In2Ga4AsPSb4 (Cm)

This crystal was derived from InAl2PSb2 (P3m1; itself made from AlSb by substitution) by replacing 50% of the P by As in an ordered pattern, then replacing Al by Ga.

VASP relaxed the cell in r2SCAN, with PBE PAW potentials (P, Ga_d, As, In_d, Sb), a 520 eV cutoff, Gaussian smearing of 0.1 eV. A copy was also relaxed with PBEsol (VASP) and the machine-learned potential PET-OMAD-S.

Computing times, on virtual CPUs of a shared Intel Xeon server
Method | k-points | One run
r2SCAN (VASP) | 8×5×8 | 5 min on 16 CPUs
PBEsol (VASP) | 8×5×8 | 3.6 min on 8 CPUs
SCAN+rVV10 (VASP) | 8×5×8 | 8.4 min on 8 CPUs
HSE06 (VASP) | 4×3×4 | 50 min on 16 CPUs
PET-OMAD-S | n/a | under 1 s on 1 CPU
One run is the wall time to compute the 12-atom cell from scratch, at fixed geometry with those k-points, plus any analysis of its bands, orbitals and charges, which differs between methods.

The formation energy's elemental references include orthorhombic P. The density of states is a broadened average over interpolated bands, and can be 20% or more from the value at the Fermi level itself.

Formation energy (eV/atom): r2SCAN gives −0.206, PBEsol gives −0.083, PET-OMAD-S gives −0.092
Volume per atom (Å³): r2SCAN gives 28.46, PBEsol gives 28.11, PET-OMAD-S gives 28.01
Bulk modulus (GPa): PET-OMAD-S gives 49
Density of states within 0.4 eV of E_F (states/eV per atom): r2SCAN gives 0.07, PBEsol gives 0.11

It has no band gap in r2SCAN.

At 0 K, PET-OMAD-S finds no imaginary vibration in a supercell of 24 atoms.

The crystal is monoclinic (Cm). Its primitive cell in extended XYZ format, in Å:
12
Lattice="0 4.3079 0 -7.462 0 0 3.7299 -2.154 10.6245" pbc="T T T"
Ga -4.966 0 6.998
Ga -1.258 2.154 7.031
Ga 1.191 2.154 3.46
Ga -2.428 0 3.454
As -3.723 2.154 2.783
P -0.005 0 2.78
In -0.011 0 0.221
In -3.722 2.154 0.156
Sb 2.502 0 9.645
Sb -1.262 2.154 9.663
Sb 1.228 2.154 6.128
Sb -2.476 0 6.115